Crystal record: Hf4AlSiC2 (P-6m2)

Hf4AlSiC2 was modelled from Ti4AlSiC2 (P-6m2) by replacing Ti by Hf.

How was it computed?
We optimised the atoms and lattice with plane-wave r2SCAN in our DFT code, keeping the symmetry. For comparison we relaxed it with PBEsol (our DFT code).

Computing times, on virtual CPUs of a shared AMD EPYC server
Method | k-points | One run
r2SCAN (our DFT code) | 15×15×3 | 1.8 min on 1 CPU
PBEsol (our DFT code) | 15×15×3 | 66 s on 1 CPU
rSCAN (GPAW) | 15×15×3 | not given
HSE06 (our DFT code) | 12×12×3 | 68 s on 8 CPUs
HISS+SOC (our DFT code) | 12×12×3 | 3.9 min on 16 CPUs
One run is the wall time to compute the 8-atom cell from scratch, at fixed geometry with those k-points, plus any analysis of its bands, orbitals and charges, which differs between methods.

The formation energy's elemental references include diamond-cubic C. The resistivity is only the part that phonons cause in a perfect, ordered crystal, by the Boltzmann equation with harmonic phonons and no thermal expansion. In tests, half of 74 compounds measured 1.1 to 2 times r2SCAN's value, or 1.2 to 2.1 times PBEsol's, in part from their defects. A quarter measured more, carbides often several times as much, and a few about a third less than was computed. Spin-orbit coupling is left out, and can matter with Hf: in tests with Ta, W, Re, Ir and Pt, leaving it out put the resistivity 4 to 36% low. The mean over directions is the inverse of the mean conductivity, and is near a polycrystal's value.

Where are the atoms?
The crystal is hexagonal (P-6m2). Its primitive cell in POSCAR format:
Hf4AlSiC2
1.0
3.2667 0 0
-1.6334 2.8291 0
0 0 13.8403
C Al Si Hf
2 1 1 4
Direct
0.6667 0.3333 0.2582
0.6667 0.3333 0.7418
0 0 0
0.3333 0.6667 0.5
0 0 0.3497
0 0 0.6503
0.3333 0.6667 0.1676
0.3333 0.6667 0.8324

What does the calculation predict?
Formation energy (eV/atom): r2SCAN gives −0.834, PBEsol gives −0.796
Volume per atom (Å³): r2SCAN gives 15.99, PBEsol gives 15.70
Resistivity from phonons at 300 K (mean over directions), in μΩ cm: r2SCAN gives 31.9, PBEsol gives 25.4
Bulk modulus (GPa): PBEsol gives 156

It has no band gap in r2SCAN, and the states at the Fermi level are mainly Hf d. It has none in HSE06 or HISS+SOC either.

What is known of its stability?
At 0 K, r2SCAN finds no imaginary vibration in a supercell of 400 atoms.